Relaxed structures: HfSn2S3Se3

The amount of Pb in a sheet of HfSn2S3Se3 was varied, by putting it in place of one Sn atom (next to 4 S and 2 Se) in cells of 45, 27 and 18 atoms. In each cell the atoms and the in-plane lattice relaxed.

A sheet of HfSn2S3Se3, relaxed in HSE06:
9
Lattice="9.926 -0.0045 0 -0.7005 3.6671 0 0 0 16.14" pbc="T T F"
Se 2.083 0.398 6.508
Se 8.565 1.636 6.546
S 5.004 2.856 6.611
Sn 6.411 1.225 8.019
Sn 2.875 2.45 7.988
Hf 9.193 3.656 8.268
S 0.697 2.034 9.545
S 7.053 3.248 9.53
Se 4.246 0.811 9.601

A sheet of HfSn2S3Se3, relaxed in PBEsol:
9
Lattice="9.8531 -0.0057 0 -0.6958 3.6427 0 0 0 16.14" pbc="T T F"
Se 2.007 0.383 6.499
Se 8.553 1.634 6.567
S 4.969 2.837 6.55
Sn 6.372 1.217 7.986
Sn 2.852 2.433 7.956
Hf 9.119 3.63 8.335
S 6.988 3.223 9.549
Se 4.22 0.806 9.592
S 0.707 2.023 9.582

A sheet of HfSn2S3Se3, relaxed in r2SCAN+rVV10:
9
Lattice="9.8989 -0.0056 0 -0.699 3.6594 0 0 0 16.14" pbc="T T F"
Se 2.074 0.396 6.499
Se 8.546 1.632 6.539
S 4.987 2.849 6.597
Sn 6.393 1.221 8.02
Sn 2.861 2.443 7.995
Hf 9.167 3.648 8.26
S 0.691 2.028 9.546
S 7.045 3.242 9.54
Se 4.235 0.809 9.621

A sheet of HfSn2S3Se3, relaxed in HISS:
9
Lattice="9.8875 -0.0052 0 -0.698 3.6544 0 0 0 16.14" pbc="T T F"
Se 2.098 0.401 6.519
Se 8.509 1.625 6.548
S 4.983 2.846 6.646
Sn 6.381 1.219 8.035
Sn 2.862 2.441 8
Hf 9.161 3.644 8.238
S 0.699 2.027 9.523
S 7.028 3.236 9.514
Se 4.227 0.807 9.593

Pb substituting for Sn (next to 4 S and 2 Se) in a sheet of HfSn2S3Se3, 10% Pb, relaxed in HSE06:
45
Lattice="7.8299 11.0302 0 -11.3442 7.3677 0 0 0 16.14" pbc="T T F"
Se -1.371 1.647 6.54
Se 1.359 4.104 6.493
S -5.653 6.422 6.529
Se -9.253 7.767 6.471
S -6.403 10.344 6.529
Se -0.739 15.083 6.493
Se -4.182 16.362 6.54
Se -2.056 5.336 6.566
S 4.301 6.57 6.624
Se 0.665 7.767 6.552
Se -2.67 9.025 6.555
S 3.591 10.22 6.638
Se -0.033 11.423 6.552
Se -3.459 12.68 6.566
S 2.906 13.875 6.624
Sn -7.768 6.119 7.933
Pb -4.934 8.592 7.897
Sn -8.48 9.846 7.933
Sn -4.213 4.892 8.021
Sn 2.175 6.139 8.002
Sn 5.009 8.595 8.033
Sn 1.465 9.814 8.035
Sn -5.628 12.298 8.021
Sn 4.31 12.254 8.033
Sn 0.77 13.493 8.002
Hf 7.801 11.025 8.237
Hf -0.741 3.661 8.262
Hf -1.43 7.326 8.349
Hf -2.144 11.06 8.349
Hf -2.853 14.722 8.262
S 0.716 2.033 9.516
S -2.871 3.241 9.534
Se -7.106 8.177 9.545
S 5.671 10.618 9.528
S -4.989 14.327 9.534
S -2.1 16.772 9.516
Se -6.398 4.507 9.589
S 0.021 5.689 9.564
S -3.549 6.859 9.555
Se 2.847 8.167 9.627
S -0.725 9.396 9.601
S -4.285 10.713 9.555
Se -7.801 11.85 9.589
Se 2.142 11.855 9.627
S -1.398 13.117 9.564

Pb substituting for Sn (next to 4 S and 2 Se) in a sheet of HfSn2S3Se3, 10% Pb, relaxed in PBEsol:
45
Lattice="7.7722 10.9513 0 -11.2614 7.3156 0 0 0 16.14" pbc="T T F"
S -5.617 6.352 6.441
Se -9.259 7.698 6.45
S -6.37 10.292 6.441
Se 1.282 4.069 6.484
Se -0.798 14.957 6.484
Se -1.316 1.646 6.562
Se -1.987 5.314 6.591
S 4.267 6.53 6.569
Se 0.598 7.707 6.555
Se -2.55 8.98 6.578
S 3.558 10.146 6.594
Se -0.093 11.323 6.555
Se -3.378 12.595 6.591
S 2.884 13.77 6.569
Se -4.106 16.251 6.562
Pb -4.886 8.533 7.81
Sn -7.713 6.078 7.885
Sn -8.419 9.774 7.885
Sn -4.177 4.862 7.982
Sn 2.156 6.091 7.981
Sn 4.978 8.534 8.011
Sn 1.449 9.744 8.032
Sn -5.58 12.208 7.982
Sn 4.283 12.168 8.011
Sn 0.76 13.399 7.981
Hf -0.741 3.63 8.332
Hf 7.738 10.945 8.302
Hf -2.84 14.619 8.332
Hf -1.421 7.275 8.427
Hf -2.129 10.98 8.427
Se -7.05 8.12 9.509
S 0.725 2.018 9.551
S -2.865 3.225 9.556
Se -6.346 4.488 9.575
S 0.041 5.646 9.606
S -3.543 6.823 9.559
Se 2.835 8.101 9.633
S 5.618 10.54 9.553
S -4.268 10.619 9.559
Se -7.734 11.756 9.575
Se 2.132 11.781 9.633
S -1.37 13.033 9.606
S -4.964 14.213 9.556
S -2.072 16.658 9.551
S -0.699 9.333 9.657

Pb substituting for Sn (next to 4 S and 2 Se) in a sheet of HfSn2S3Se3, 10% Pb, relaxed in r2SCAN:
45
Lattice="7.8537 11.0549 0 -11.3754 7.3818 0 0 0 16.14" pbc="T T F"
Se -1.374 1.65 6.536
Se 1.364 4.112 6.491
S -5.675 6.431 6.519
Se -9.283 7.782 6.467
Se 0.673 7.783 6.547
Se -2.66 9.047 6.543
S -6.427 10.367 6.519
Se -0.027 11.449 6.547
Se -0.738 15.117 6.491
Se -4.191 16.396 6.536
Se -2.061 5.348 6.561
S 4.311 6.585 6.615
S 3.599 10.242 6.63
Se -3.467 12.706 6.561
S 2.913 13.904 6.615
Sn -7.795 6.133 7.944
Pb -4.944 8.61 7.899
Sn -8.507 9.862 7.944
Sn -4.225 4.902 8.02
Sn 2.181 6.151 8.011
Sn 5.024 8.614 8.035
Sn 1.468 9.835 8.043
Sn -5.643 12.323 8.02
Sn 4.324 12.281 8.035
Sn 0.772 13.523 8.011
Hf 7.823 11.049 8.23
Hf -0.745 3.669 8.254
Hf -1.433 7.345 8.339
Hf -2.146 11.08 8.339
Hf -2.862 14.751 8.254
S 0.703 2.036 9.511
S -2.866 3.253 9.538
S 5.702 10.644 9.532
S -4.987 14.357 9.538
S -2.118 16.804 9.511
Se -6.412 4.517 9.608
S 0.013 5.702 9.555
S -3.543 6.88 9.557
Se -7.141 8.191 9.57
Se 2.859 8.185 9.645
S -0.732 9.415 9.596
S -4.279 10.735 9.557
Se -7.818 11.874 9.608
Se 2.153 11.882 9.645
S -1.408 13.141 9.555

Pb substituting for Sn (next to 4 S and 2 Se) in a sheet of HfSn2S3Se3, 10% Pb, relaxed in r2SCAN+rVV10:
45
Lattice="7.8127 11.0033 0 -11.3182 7.349 0 0 0 16.14" pbc="T T F"
Se -1.364 1.644 6.532
Se 1.354 4.091 6.486
S -5.647 6.405 6.516
Se -9.239 7.746 6.464
Se 0.666 7.746 6.54
Se -2.646 9.006 6.54
S -6.394 10.317 6.516
Se -0.031 11.397 6.54
Se -0.739 15.048 6.486
Se -4.168 16.321 6.532
Se -2.049 5.325 6.558
S 4.289 6.553 6.609
S 3.58 10.195 6.623
Se -3.448 12.647 6.558
S 2.897 13.841 6.609
Sn -7.757 6.106 7.945
Pb -4.919 8.571 7.906
Sn -8.466 9.817 7.945
Sn -4.205 4.88 8.021
Sn 2.167 6.122 8.009
Sn 4.997 8.574 8.034
Sn 1.457 9.789 8.041
Sn 4.3 12.224 8.034
Sn -5.616 12.266 8.021
Sn 0.765 13.46 8.009
Hf 7.784 10.998 8.23
Hf -0.74 3.653 8.253
Hf -1.425 7.314 8.335
Hf -2.135 11.028 8.335
Hf -2.847 14.684 8.253
S 0.702 2.027 9.52
S -2.853 3.239 9.543
S 5.669 10.594 9.537
S -4.964 14.29 9.543
S -2.106 16.727 9.52
Se -6.381 4.497 9.61
S 0.016 5.678 9.561
S -3.527 6.851 9.564
Se 2.843 8.147 9.646
Se -7.108 8.153 9.575
S -0.723 9.373 9.601
S -4.259 10.684 9.564
Se -7.78 11.82 9.61
Se 2.14 11.827 9.646
S -1.398 13.081 9.561

Pb substituting for Sn (next to 4 S and 2 Se) in a sheet of HfSn2S3Se3, 10% Pb, relaxed in HISS:
45
Lattice="7.7999 10.9934 0 -11.3027 7.3446 0 0 0 16.14" pbc="T T F"
Se -1.385 1.638 6.538
Se 1.375 4.097 6.505
Se -9.192 7.748 6.485
Se -0.714 15.036 6.505
Se -4.186 16.305 6.538
Se -2.067 5.314 6.567
S -5.63 6.404 6.566
Se 0.681 7.746 6.57
Se -2.698 8.988 6.56
S -6.376 10.31 6.566
Se -0.015 11.388 6.57
Se -3.466 12.636 6.567
S 4.283 6.548 6.658
S 3.574 10.186 6.671
S 2.892 13.83 6.658
Sn -7.737 6.097 7.943
Pb -4.926 8.563 7.914
Sn -8.448 9.819 7.943
Sn -4.201 4.874 8.036
Sn 2.166 6.121 8.015
Sn 4.985 8.566 8.045
Sn 1.458 9.782 8.05
Sn 4.288 12.212 8.045
Sn -5.612 12.259 8.036
Sn 0.766 13.447 8.015
Hf -0.732 3.65 8.231
Hf 7.776 10.989 8.205
Hf -2.838 14.676 8.231
Hf -1.426 7.3 8.324
Hf -2.138 11.027 8.324
S 0.717 2.025 9.491
S -2.858 3.227 9.514
S 0.019 5.669 9.543
S -3.536 6.831 9.542
Se -7.069 8.153 9.534
S 5.652 10.583 9.508
S -4.272 10.685 9.542
S -1.395 13.075 9.543
S -4.97 14.285 9.514
S -2.09 16.72 9.491
Se -6.378 4.49 9.58
Se 2.833 8.141 9.62
S -0.726 9.365 9.578
Se -7.777 11.813 9.58
Se 2.132 11.815 9.62

Pb substituting for Sn (next to 4 S and 2 Se) in a sheet of HfSn2S3Se3, 16.7% Pb, relaxed in HSE06:
27
Lattice="2.1163 -11.0792 0 8.537 7.3724 0 0 0 16.14" pbc="T T F"
Se 3.455 -6.965 6.528
Se 2.761 -3.331 6.528
S 5.689 -0.956 6.544
Se 2.102 0.402 6.496
S 4.936 2.986 6.544
S 6.428 -4.514 6.635
Se 9.3 -2.039 6.563
Se 8.659 1.654 6.556
Se 7.894 5.323 6.563
Pb 6.405 1.224 7.896
Sn 4.98 -8.595 7.959
Sn 4.287 -4.923 8.006
Sn 7.138 -2.479 8.032
Sn 3.577 -1.253 7.959
Sn 5.721 4.935 8.032
Hf 10.609 -3.715 8.245
Hf 9.921 -0.044 8.344
Hf 9.207 3.698 8.344
S 2.86 -9.056 9.54
S 8.486 -4.121 9.533
S 1.437 -1.607 9.54
Se 5.651 -6.582 9.601
S 2.087 -5.343 9.585
Se 4.944 -2.878 9.601
S 7.81 -0.517 9.555
Se 4.268 0.815 9.561
S 7.069 3.359 9.555

Pb substituting for Sn (next to 4 S and 2 Se) in a sheet of HfSn2S3Se3, 16.7% Pb, relaxed in PBEsol:
27
Lattice="2.1019 -11.0038 0 8.478 7.322 0 0 0 16.14" pbc="T T F"
Se 3.363 -6.92 6.528
Se 2.677 -3.331 6.528
S 5.638 -0.978 6.466
Se 2.018 0.385 6.484
S 4.881 2.987 6.466
S 6.386 -4.483 6.582
Se 9.288 -2.007 6.591
Se 8.691 1.66 6.587
Se 7.895 5.29 6.591
Pb 6.369 1.216 7.813
Sn 4.94 -8.542 7.927
Sn 3.546 -1.242 7.927
Sn 4.26 -4.889 7.99
Sn 7.094 -2.456 8
Sn 5.689 4.897 8
Hf 10.524 -3.692 8.314
Hf 9.853 -0.044 8.426
Hf 9.144 3.672 8.426
Se 4.25 0.812 9.535
S 2.859 -9 9.582
Se 5.622 -6.546 9.595
S 2.099 -5.302 9.635
S 8.407 -4.097 9.552
Se 4.915 -2.846 9.595
S 1.442 -1.584 9.582
S 7.739 -0.503 9.564
S 7.008 3.32 9.564

Pb substituting for Sn (next to 4 S and 2 Se) in a sheet of HfSn2S3Se3, 16.7% Pb, relaxed in r2SCAN:
27
Lattice="2.12 -11.0987 0 8.5668 7.3882 0 0 0 16.14" pbc="T T F"
Se 3.472 -6.979 6.525
Se 2.775 -3.331 6.525
S 5.704 -0.956 6.537
Se 2.105 0.402 6.49
Se 8.704 1.663 6.544
S 4.95 2.991 6.537
S 6.441 -4.521 6.625
Se 9.327 -2.041 6.558
Se 7.918 5.335 6.558
Pb 6.434 1.229 7.907
Sn 4.993 -8.614 7.97
Sn 4.296 -4.931 8.016
Sn 7.159 -2.483 8.032
Sn 3.587 -1.251 7.97
Sn 5.74 4.946 8.032
Hf 10.643 -3.719 8.235
Hf 9.953 -0.038 8.332
Hf 9.238 3.704 8.332
S 2.85 -9.072 9.532
S 8.526 -4.123 9.535
S 1.426 -1.615 9.532
Se 5.673 -6.592 9.621
S 2.086 -5.353 9.579
Se 4.964 -2.88 9.621
S 7.849 -0.508 9.559
Se 4.261 0.814 9.588
S 7.109 3.366 9.559

Pb substituting for Sn (next to 4 S and 2 Se) in a sheet of HfSn2S3Se3, 16.7% Pb, relaxed in r2SCAN+rVV10:
27
Lattice="2.1104 -11.0486 0 8.5231 7.3539 0 0 0 16.14" pbc="T T F"
Se 3.454 -6.949 6.52
Se 2.76 -3.316 6.52
S 5.674 -0.952 6.531
Se 2.093 0.4 6.486
Se 8.664 1.655 6.54
S 4.924 2.977 6.531
S 6.41 -4.501 6.62
Se 9.282 -2.031 6.555
Se 7.88 5.309 6.555
Pb 6.402 1.223 7.905
Sn 4.967 -8.577 7.972
Sn 4.274 -4.91 8.015
Sn 7.122 -2.471 8.033
Sn 3.566 -1.245 7.972
Sn 5.709 4.922 8.033
Hf 10.591 -3.703 8.233
Hf 9.903 -0.038 8.33
Hf 9.192 3.685 8.33
S 2.839 -9.03 9.539
S 8.482 -4.106 9.54
S 1.421 -1.608 9.539
Se 5.645 -6.562 9.624
S 2.082 -5.328 9.584
Se 4.939 -2.868 9.624
S 7.806 -0.503 9.564
Se 4.242 0.81 9.59
S 7.071 3.344 9.564

Pb substituting for Sn (next to 4 S and 2 Se) in a sheet of HfSn2S3Se3, 16.7% Pb, relaxed in HISS:
27
Lattice="2.1106 -11.0495 0 8.4894 7.3479 0 0 0 16.14" pbc="T T F"
Se 3.448 -6.94 6.538
Se 2.758 -3.327 6.538
Se 2.118 0.405 6.511
Se 9.241 -2.041 6.564
S 5.659 -0.967 6.57
Se 8.572 1.637 6.57
S 4.904 2.984 6.57
Se 7.839 5.303 6.564
S 6.397 -4.504 6.667
Pb 6.351 1.213 7.894
Sn 4.956 -8.565 7.965
Sn 4.265 -4.912 8.015
Sn 7.1 -2.477 8.046
Sn 3.561 -1.261 7.965
Sn 5.687 4.92 8.046
Hf 10.564 -3.708 8.218
Hf 9.872 -0.054 8.33
Hf 9.157 3.689 8.33
S 2.862 -9.033 9.524
S 8.45 -4.112 9.516
S 1.442 -1.597 9.524
S 7.777 -0.536 9.545
Se 4.27 0.816 9.546
S 7.032 3.365 9.545
Se 5.617 -6.567 9.593
S 2.079 -5.329 9.568
Se 4.912 -2.874 9.593

Pb substituting for Sn (next to 4 S and 2 Se) in a sheet of HfSn2S3Se3, 25% Pb, relaxed in HSE06:
18
Lattice="9.959 -0.0188 0 -1.4161 7.403 0 0 0 16.14" pbc="T T F"
Se 2.085 0.4 6.524
Se 8.671 1.657 6.545
Se 1.336 4.086 6.513
S 4.948 2.963 6.561
Se 7.9 5.344 6.578
S 4.28 6.469 6.558
Pb 6.419 1.225 7.928
Sn 2.863 2.483 7.973
Sn 5.732 4.929 8.032
Sn 2.169 6.149 7.968
Hf 9.214 3.694 8.327
Hf 8.513 7.362 8.319
Se 4.247 0.808 9.582
S 0.695 2.05 9.562
S 7.084 3.341 9.557
Se 3.535 4.51 9.593
S 0.039 5.767 9.555
S 6.407 6.904 9.558

Pb substituting for Sn (next to 4 S and 2 Se) in a sheet of HfSn2S3Se3, 25% Pb, relaxed in PBEsol:
18
Lattice="10.0238 0.0346 0 -1.386 7.2233 0 0 0 16.14" pbc="T T F"
S 4.91 2.976 6.431
S 4.292 6.258 6.448
Se 1.941 0.358 6.541
Se 8.968 1.704 6.541
Se 1.219 3.982 6.556
Se 8.03 5.263 6.601
Pb 6.506 1.239 7.753
Sn 2.923 2.439 7.951
Sn 5.787 4.841 7.969
Sn 2.253 6.039 7.998
Hf 8.627 7.253 8.447
Hf 9.314 3.644 8.462
S 7.132 3.287 9.521
S 6.47 6.784 9.517
Se 4.272 0.844 9.571
Se 3.614 4.415 9.609
S 0.106 5.637 9.626
S 0.707 2.004 9.692

Pb substituting for Sn (next to 4 S and 2 Se) in a sheet of HfSn2S3Se3, 25% Pb, relaxed in r2SCAN:
18
Lattice="9.9955 -0.015 0 -1.4185 7.4163 0 0 0 16.14" pbc="T T F"
Se 2.095 0.4 6.518
Se 8.717 1.666 6.534
Se 1.35 4.098 6.511
S 4.96 2.97 6.553
Se 7.926 5.356 6.571
S 4.293 6.482 6.55
Pb 6.448 1.23 7.935
Sn 2.872 2.485 7.985
Sn 5.752 4.939 8.032
Sn 2.178 6.164 7.981
Hf 9.25 3.703 8.313
Hf 8.547 7.383 8.304
S 0.027 5.775 9.543
Se 4.247 0.809 9.61
S 0.684 2.052 9.557
S 7.128 3.351 9.561
Se 3.555 4.52 9.615
S 6.45 6.923 9.56

Pb substituting for Sn (next to 4 S and 2 Se) in a sheet of HfSn2S3Se3, 25% Pb, relaxed in r2SCAN+rVV10:
18
Lattice="9.9443 -0.0158 0 -1.4119 7.3813 0 0 0 16.14" pbc="T T F"
Se 2.081 0.396 6.513
Se 8.675 1.658 6.531
S 4.935 2.953 6.547
Se 1.339 4.078 6.506
S 4.271 6.452 6.544
Se 7.887 5.331 6.568
Pb 6.415 1.224 7.938
Sn 2.855 2.472 7.984
Sn 5.721 4.915 8.032
Sn 2.165 6.135 7.98
Hf 9.202 3.684 8.312
Hf 8.504 7.348 8.303
S 0.03 5.748 9.549
Se 4.225 0.805 9.612
S 0.685 2.044 9.564
S 7.089 3.333 9.568
Se 3.536 4.498 9.616
S 6.413 6.891 9.567

Pb substituting for Sn (next to 4 S and 2 Se) in a sheet of HfSn2S3Se3, 25% Pb, relaxed in HISS:
18
Lattice="9.9195 -0.0175 0 -1.4096 7.376 0 0 0 16.14" pbc="T T F"
Se 2.097 0.405 6.539
Se 8.608 1.645 6.547
Se 1.35 4.076 6.527
S 4.929 2.951 6.596
Se 7.853 5.321 6.577
S 4.265 6.449 6.592
Pb 6.387 1.22 7.94
Sn 2.854 2.476 7.985
Sn 5.706 4.912 8.048
Sn 2.163 6.126 7.98
Hf 9.18 3.681 8.299
Hf 8.485 7.336 8.29
S 0.694 2.042 9.54
S 7.057 3.329 9.541
S 0.037 5.744 9.534
S 6.383 6.882 9.538
Se 4.237 0.808 9.572
Se 3.519 4.494 9.587
